Relaxed structures: KFe2As2

In KFe2As2, every K atom was replaced by Na or Ba. Each began in the structure of KFe2As2, and the atoms and the lattice relaxed within its symmetry.

KFe2As2 (I4/mmm), spin-polarized, relaxed in PBE (GPAW):
{"group": "I4/mmm", "cell": {"a": 3.732, "c": 14.318}, "sites": [["As", "4e", 0, 0, 0.35], ["Fe", "4d", 0, 0.5, 0.25], ["K", "2a", 0, 0, 0]]}
